Crystal record: Ge2HfTiO6 (Amm2)

This crystal was derived from Pb2HfTiO6 (Amm2; itself made from BaTiO3 by substitution) by replacing Pb by Sn, then replacing Sn by Ge.

Method
PBEsol: plane-wave DFT (VASP), gave the structure
HSE06: hybrid DFT (VASP), at the PBEsol geometry
LDA+U: local-orbital DFT (SIESTA; U = 2.5 eV on Ti 3d), relaxed for itself

Computing times, on virtual CPUs of a shared server
Method | k-points | One run
PBEsol (VASP) | 4×6×6 | not given
LDA+U (SIESTA) | 4×6×6 | 80 s on 4 CPUs
r2SCAN (VASP) | 4×6×6 | not given
HSE06 (VASP) | 2×4×4 | not given
One run is the wall time to compute the 10-atom cell from scratch, at fixed geometry with those k-points, plus any analysis of its bands, orbitals and charges, which differs between methods.

A machine-learned potential finds that this structure, once disturbed, distorts and gains at least 61 meV per atom.

Structure
data_Ge2HfTiO6
_symmetry_space_group_name_H-M 'Amm2'
_symmetry_Int_Tables_number 38
_cell_length_a 7.679
_cell_length_b 5.636
_cell_length_c 5.969
_cell_angle_alpha 90
_cell_angle_beta 90
_cell_angle_gamma 90
loop_
_atom_site_label
_atom_site_fract_x
_atom_site_fract_y
_atom_site_fract_z
O1 0 0.2291 0.2176
O2 0.2619 0 0.4331
O3 0.5 0.2369 0.2004
Ti1 0.5 0 0.5249
Hf1 0 0 0.5085
Ge1 0.2606 0 0.1122

Properties
Band gap (eV): PBEsol gives 2.42, HSE06 gives 3.56, LDA+U gives 2.46
Formation energy (eV/atom): PBEsol gives −2.391
Volume per atom (Å³): PBEsol gives 12.92, LDA+U gives 12.61
Harmonic-mean electron mass (m_e): LDA+U gives 0.521
Harmonic-mean hole mass (m_e): LDA+U gives 0.70
Mean electronic permittivity: PBEsol gives 6.03

In PBEsol the valence edge is mainly O p and Ge s; the conduction edge is mainly Ti d.

Stability
At 0 K, PBEsol finds it unstable, with imaginary vibration at the zone centre (down to 197i cm⁻¹).